Ca2ZnTe2S (Immm)

This crystal was modelled from Ca2MgS3 (Immm) by replacing 66.7% of the S by Te in an ordered pattern, then replacing Mg by Zn.

How was it computed?
Structure relaxed by r2SCAN in a DFT program. Also run on that structure: the hybrid HSE06. Relaxed separately: PBEsol.

Computing times, on virtual CPUs of a shared AMD EPYC server
Method | k-points | One run
r2SCAN | 7×7×7 | 56 s on 1 CPU
PBEsol | 7×7×7 | 38 s on 1 CPU
r2SCAN+D4 | 7×7×7 | 32 s on 1 CPU
HSE06 | 4×4×4 | 60 s on 1 CPU
DD-r2SCANH | 4×4×4 | 48 s on 2 CPUs
One run is the wall time to compute the 6-atom cell from scratch, at fixed geometry with those k-points, plus any analysis of its bands, orbitals and charges, which differs between methods. One run of DD-r2SCANH leaves out the run for its permittivity.

A machine-learned potential finds that this structure, once disturbed, distorts and gains at least 60 meV per atom. Spin-orbit coupling is left out of the properties listed below, though the crystal holds Te. The formation energy's elemental references include the S8 molecule.

Where are the atoms?
data_Ca2ZnTe2S
_symmetry_space_group_name_H-M 'Immm'
_symmetry_Int_Tables_number 71
_cell_length_a 4.088
_cell_length_b 6.328
_cell_length_c 12.624
_cell_angle_alpha 90
_cell_angle_beta 90
_cell_angle_gamma 90
loop_
_atom_site_label
_atom_site_fract_x
_atom_site_fract_y
_atom_site_fract_z
Zn1 0 0 0
S1 0 0.5 0
Te1 0.5 0 0.1515
Ca1 0 0 0.3522

What does the calculation predict?
Band gap (eV): r2SCAN gives 1.02, HSE06 gives 1.38, PBEsol gives 0.64
Formation energy (eV/atom): r2SCAN gives −1.448, PBEsol gives −1.237
Volume per atom (Å³): r2SCAN gives 27.22, PBEsol gives 26.24
Bulk modulus (GPa): PBEsol gives 47

In r2SCAN the gap is indirect; the valence edge is mainly Te p; the conduction edge is mainly Zn s and Te p. The hybrid DD-r2SCANH in a DFT program disagrees on the band gap, giving 1.74 eV.

What is known of its stability?
At 0 K, r2SCAN finds it unstable, with imaginary vibration at the zone centre (down to 123i cm⁻¹).